Sc4Mn7Al (P-3m1)

Sc4Mn7Al was derived from ZrMn2 (P63/mmc) by replacing 12.5% of the Mn by Al in an ordered pattern, then replacing Zr by Sc.

VASP relaxed the cell in r2SCAN, with PBE PAW potentials (Al, Sc_sv, Mn_pv), a 500 eV cutoff, Gaussian smearing of 0.1 eV. That geometry also served for LDA (GPAW). A copy was also relaxed with PBEsol (Quantum ESPRESSO) and the machine-learned potential PET-OMat-S.

Computing times, on virtual CPUs of a shared Intel Xeon server
Method | k-points | One run
r2SCAN (VASP) | 7×7×4 | not given
PBEsol (Quantum ESPRESSO) | 7×7×4 | 1.8 min on 8 CPUs
LDA (GPAW) | 7×7×4 | not given
PET-OMat-S | n/a | under 1 s on 1 CPU
One run is the wall time to compute the 12-atom cell from scratch, at fixed geometry with those k-points, plus any analysis of its bands, orbitals and charges, which differs between methods.

The properties listed below are for a state with no moment on Mn. The formation energy's elemental references include antiferromagnetic fcc Mn. The density of states is a broadened average over interpolated bands, and can be 20% or more from the value at the Fermi level itself.

The crystal is trigonal (P-3m1). Its primitive cell in POSCAR format:
Sc4Mn7Al
1.0
4.8583 0 0
-2.4292 4.2074 0
0 0 8.2665
Al Mn Sc
1 7 4
Direct
0 0 0.5
0 0 0
0.1713 0.3426 0.757
0.8287 0.1713 0.243
0.8287 0.6574 0.243
0.1713 0.8287 0.757
0.6574 0.8287 0.757
0.3426 0.1713 0.243
0.3333 0.6667 0.0642
0.6667 0.3333 0.5694
0.6667 0.3333 0.9358
0.3333 0.6667 0.4306

Property | r2SCAN | PBEsol | PET-OMat-S | LDA
Formation energy (eV/atom) | 0.096 | −0.209 | −0.222 | n/a
Volume per atom (Å³) | 14.08 | 13.74 | 14.47 | n/a
Bulk modulus (GPa) | n/a | n/a | 111 | n/a
Density of states within 0.4 eV of E_F (states/eV per atom) | 1.03 | 1.10 | n/a | 1.14

It has no band gap in r2SCAN, and the states at the Fermi level are mainly Mn d.

At 0 K, PET-OMat-S finds no imaginary vibration in a supercell of 48 atoms. In r2SCAN it is unstable against its elements.